Orthorhombic MnFe2Co2 from first principles

The starting structure is that of Fe (Im-3m), with 2/5 of the Fe replaced by Co and 1/5 of the Fe replaced by Mn in one ordered arrangement.

Quantum ESPRESSO relaxed the cell in PBEsol, with GBRV 1.5 ultrasoft PBEsol pseudopotentials, cutoffs of 40 Ry for the orbitals and 320 Ry for the density, and Gaussian smearing of 0.1 eV. That geometry also served for AM05 (VASP). A copy was also relaxed with the machine-learned potential SevenNet-0.

Computing times, on virtual CPUs of a shared Intel Xeon server
Method | k-points | One run
PBEsol (Quantum ESPRESSO) | 17×17×17 | 10 min on 16 CPUs
AM05 (VASP) | 17×17×17 | not given
SevenNet-0 | n/a | under 1 s on 1 CPU
One run is the wall time to compute the 5-atom cell from scratch, at fixed geometry with those k-points, plus any analysis of its bands, orbitals and charges, which differs between methods.

The formation energy's elemental references include antiferromagnetic fcc Mn. The density of states is a broadened average over interpolated bands, and can be 20% or more from the value at the Fermi level itself. The spins were started parallel, and another order may lie lower. The k-mesh alone can make changes of about 3% in the density of states, so its trend here is hardly resolved.

data_MnFe2Co2
_symmetry_space_group_name_H-M 'Fmm2'
_symmetry_Int_Tables_number 42
_cell_length_a 2.762
_cell_length_b 3.964
_cell_length_c 19.825
_cell_angle_alpha 90
_cell_angle_beta 90
_cell_angle_gamma 90
loop_
_atom_site_label
_atom_site_fract_x
_atom_site_fract_y
_atom_site_fract_z
Mn1 0 0 0.5999
Fe1 0 0 0.9999
Fe2 0 0 0.8001
Co1 0 0 0.3999
Co2 0 0 0.2002

At 0 K, SevenNet-0 finds it unstable, with imaginary vibration at the zone centre (down to 60i cm⁻¹). In PBEsol it is unstable against its elements.

Property | PBEsol | SevenNet-0 | AM05
Formation energy (eV/atom) | 0.066 | −0.067 | n/a
Spin moment per atom (μB) | 1.95 | n/a | 1.92
Volume per atom (Å³) | 10.85 | 11.02 | n/a
Density of states at E_F (states/eV per atom) | 1.25 | n/a | 1.36

It has no band gap in PBEsol, and the states at the Fermi level are mainly Co d, Mn d and Fe d.